Relaxed structures: Ir

One point defect at a time was put into pure Ir: Ir vacancy; Ir interstitial. The perfect cell has 36 atoms. Its lattice was held, and the atoms relaxed.

A neutral Ir vacancy in Ir (P63/mmc), 36-atom cell, relaxed in r2SCAN (VASP):
{"group": "P-6m2", "cell": {"a": 8.208, "c": 8.86}, "sites": [["Ir", "1b", 0, 0, 0.5], ["Ir", "1c", "1/3", "2/3", 0], ["Ir", "1d", "1/3", "2/3", 0.5], ["Ir", "1e", "2/3", "1/3", 0], ["Ir", "1f", "2/3", "1/3", 0.5], ["Ir", "6l", 0.0007, 0.3293, 0], ["Ir", "6m", 0.3327, 0, 0.5], ["Ir", "6n", 0.2175, 0.1088, 0.2451], ["Ir", "6n", 0.221, 0.4419, 0.2479], ["Ir", "6n", 0.5559, 0.1119, 0.2487]]}

A neutral Ir interstitial in Ir (P63/mmc), 36-atom cell, relaxed in r2SCAN (VASP):
37
Lattice="8.2076 0 0 -4.1038 7.108 0 0 0 8.8602" pbc="T T T"
Ir 1.135 3.837 0.692
Ir 4.342 3.994 1.005
Ir 0.035 6.151 1.036
Ir 2.7 1.638 1.053
Ir 5.485 1.594 1.096
Ir -1.346 3.899 1.06
Ir 2.716 6.272 1.135
Ir -0.07 1.551 1.17
Ir -2.681 6.358 1.158
Ir 2.495 3.968 2.556
Ir 4.132 0.608 3.049
Ir 6.791 0.762 3.323
Ir 1.41 0.852 3.316
Ir 0.075 3.164 3.329
Ir 5.61 3.204 3.289
Ir -1.357 5.534 3.323
Ir 4.212 5.625 3.356
Ir 1.225 5.644 3.596
Ir 3.316 2.546 4.089
Ir -0.059 1.533 5.476
Ir 5.422 1.585 5.511
Ir -1.306 3.977 5.488
Ir 2.755 6.323 5.549
Ir 1.4 3.889 5.592
Ir 4.262 4.133 5.641
Ir -2.768 6.363 5.585
Ir -0.128 6.432 5.609
Ir 2.523 1.434 5.953
Ir -0.149 3.028 7.585
Ir 5.488 3.116 7.698
Ir 1.361 5.551 7.659
Ir 6.77 0.75 7.753
Ir 4.12 0.772 7.846
Ir 2.838 3.218 7.753
Ir -1.405 5.507 7.753
Ir 4.075 5.564 7.808
Ir 1.18 0.726 7.92
